Relaxed structures: Pt7Ni

One point defect at a time was put into Pt7Ni: B interstitial; O interstitial. The perfect cell has 32 atoms. Its lattice was held, and the atoms relaxed.

A neutral B interstitial in Pt7Ni (Fm-3m), 32-atom cell, spin-polarized, relaxed in PBEsol:
{"group": "P4mm", "cell": {"a": 7.753, "c": 7.753}, "sites": [["B", "1b", 0.5, 0.5, 0.7647], ["Ni", "1a", 0, 0, 0.002], ["Ni", "1b", 0.5, 0.5, 0.0164], ["Ni", "2c", 0, 0.5, 0.4942], ["Pt", "1a", 0, 0, 0.4974], ["Pt", "1b", 0.5, 0.5, 0.4913], ["Pt", "2c", 0, 0.5, 0.0032], ["Pt", "4d", 0.2478, 0.2478, 0.4977], ["Pt", "4d", 0.2493, 0.2493, 0.0009], ["Pt", "4e", 0, 0.2453, 0.7507], ["Pt", "4e", 0, 0.2492, 0.2489], ["Pt", "4f", 0.2352, 0.5, 0.7474], ["Pt", "4f", 0.2478, 0.5, 0.2502]]}

A neutral B interstitial in Pt7Ni (Fm-3m), 32-atom cell, spin-polarized, relaxed in r2SCAN (doubtful):
{"group": "P4mm", "cell": {"a": 7.802, "c": 7.802}, "sites": [["B", "1b", 0.5, 0.5, 0.7578], ["Ni", "1a", 0, 0, 0.0017], ["Ni", "1b", 0.5, 0.5, 0.0122], ["Ni", "2c", 0, 0.5, 0.4949], ["Pt", "1a", 0, 0, 0.4986], ["Pt", "1b", 0.5, 0.5, 0.4893], ["Pt", "2c", 0, 0.5, 0.0033], ["Pt", "4d", 0.2473, 0.2473, 0.4978], ["Pt", "4d", 0.2527, 0.2527, 0.0016], ["Pt", "4e", 0, 0.2443, 0.7532], ["Pt", "4e", 0, 0.2472, 0.2471], ["Pt", "4f", 0.2348, 0.5, 0.7468], ["Pt", "4f", 0.2456, 0.5, 0.252]]}

A neutral O interstitial in Pt7Ni (Fm-3m), 32-atom cell, spin-polarized, relaxed in PBEsol:
{"group": "R3m", "cell": {"a": 10.964, "c": 13.428}, "sites": [["Ni", "3a", 0, 0, 0.5153], ["Ni", "9b", 0.0052, 0.5026, 0.4942], ["O", "3a", 0, 0, 0.3802], ["Pt", "3a", 0, 0, 0.9965], ["Pt", "9b", 0.0002, 0.5001, 0.9956], ["Pt", "9b", 0.0833, 0.1666, 0.1633], ["Pt", "9b", 0.0839, 0.1678, 0.6651], ["Pt", "9b", 0.1672, 0.0836, 0.829], ["Pt", "9b", 0.1917, 0.0958, 0.3222], ["Pt", "18c", 0.0831, 0.4158, 0.1623], ["Pt", "18c", 0.0889, 0.4173, 0.6627]]}

A neutral O interstitial in Pt7Ni (Fm-3m), 32-atom cell, spin-polarized, relaxed in r2SCAN (doubtful):
{"group": "R3m", "cell": {"a": 11.034, "c": 13.514}, "sites": [["Ni", "3a", 0, 0, 0.5141], ["Ni", "9b", 0.0048, 0.5024, 0.4945], ["O", "3a", 0, 0, 0.377], ["Pt", "3a", 0, 0, 0.997], ["Pt", "9b", 0.0833, 0.1666, 0.1641], ["Pt", "9b", 0.0842, 0.1684, 0.6651], ["Pt", "9b", 0.1667, 0.3334, 0.329], ["Pt", "9b", 0.1669, 0.0834, 0.8285], ["Pt", "9b", 0.1933, 0.0967, 0.3229], ["Pt", "18c", 0.0833, 0.4161, 0.1624], ["Pt", "18c", 0.0894, 0.4177, 0.6626]]}
